Relaxed structures: FeCo2Ga

In FeCo2Ga, one Ga atom in 8 was replaced by Si, Cd or Sn. All runs used one cell of 32 atoms, in which the atoms and the lattice relaxed.

Si substituting for Ga in FeCo2Ga (Fm-3m), 1 in 8, spin-polarized, relaxed in PBEsol:
{"group": "Fm-3m", "cell": {"a": 11.254}, "sites": [["Co", "32f", 0.1224, 0.1224, 0.3776], ["Co", "32f", 0.1255, 0.1255, 0.1255], ["Fe", "8c", 0.25, 0.25, 0.25], ["Fe", "24e", 0, 0, 0.2492], ["Ga", "4a", 0, 0, 0], ["Ga", "24d", 0, 0.25, 0.25], ["Si", "4b", 0, 0, 0.5]]}

Si substituting for Ga in FeCo2Ga (Fm-3m), 1 in 8, spin-polarized, relaxed in r2SCAN:
{"group": "Fm-3m", "cell": {"a": 11.318}, "sites": [["Co", "32f", 0.1225, 0.1225, 0.3775], ["Co", "32f", 0.1254, 0.1254, 0.1254], ["Fe", "8c", 0.25, 0.25, 0.25], ["Fe", "24e", 0, 0, 0.2494], ["Ga", "4a", 0, 0, 0], ["Ga", "24d", 0, 0.25, 0.25], ["Si", "4b", 0, 0, 0.5]]}

Cd substituting for Ga in FeCo2Ga (Fm-3m), 1 in 8, spin-polarized, relaxed in PBEsol:
{"group": "Fm-3m", "cell": {"a": 11.325}, "sites": [["Cd", "4b", 0, 0, 0.5], ["Co", "32f", 0.1244, 0.1244, 0.1244], ["Co", "32f", 0.1289, 0.1289, 0.3711], ["Fe", "8c", 0.25, 0.25, 0.25], ["Fe", "24e", 0, 0, 0.2498], ["Ga", "4a", 0, 0, 0], ["Ga", "24d", 0, 0.25, 0.25]]}

Cd substituting for Ga in FeCo2Ga (Fm-3m), 1 in 8, spin-polarized, relaxed in r2SCAN:
{"group": "Fm-3m", "cell": {"a": 11.409}, "sites": [["Cd", "4b", 0, 0, 0.5], ["Co", "32f", 0.1246, 0.1246, 0.1246], ["Co", "32f", 0.1285, 0.1285, 0.3715], ["Fe", "8c", 0.25, 0.25, 0.25], ["Fe", "24e", 0, 0, 0.249], ["Ga", "4a", 0, 0, 0], ["Ga", "24d", 0, 0.25, 0.25]]}

Sn substituting for Ga in FeCo2Ga (Fm-3m), 1 in 8, spin-polarized, relaxed in PBEsol:
{"group": "Fm-3m", "cell": {"a": 11.345}, "sites": [["Co", "32f", 0.1249, 0.1249, 0.1249], ["Co", "32f", 0.1281, 0.1281, 0.3719], ["Fe", "8c", 0.25, 0.25, 0.25], ["Fe", "24e", 0, 0, 0.2474], ["Ga", "4a", 0, 0, 0], ["Ga", "24d", 0, 0.25, 0.25], ["Sn", "4b", 0, 0, 0.5]]}

Sn substituting for Ga in FeCo2Ga (Fm-3m), 1 in 8, spin-polarized, relaxed in r2SCAN:
{"group": "Fm-3m", "cell": {"a": 11.415}, "sites": [["Co", "32f", 0.1248, 0.1248, 0.1248], ["Co", "32f", 0.1279, 0.1279, 0.3721], ["Fe", "8c", 0.25, 0.25, 0.25], ["Fe", "24e", 0, 0, 0.2474], ["Ga", "4a", 0, 0, 0], ["Ga", "24d", 0, 0.25, 0.25], ["Sn", "4b", 0, 0, 0.5]]}
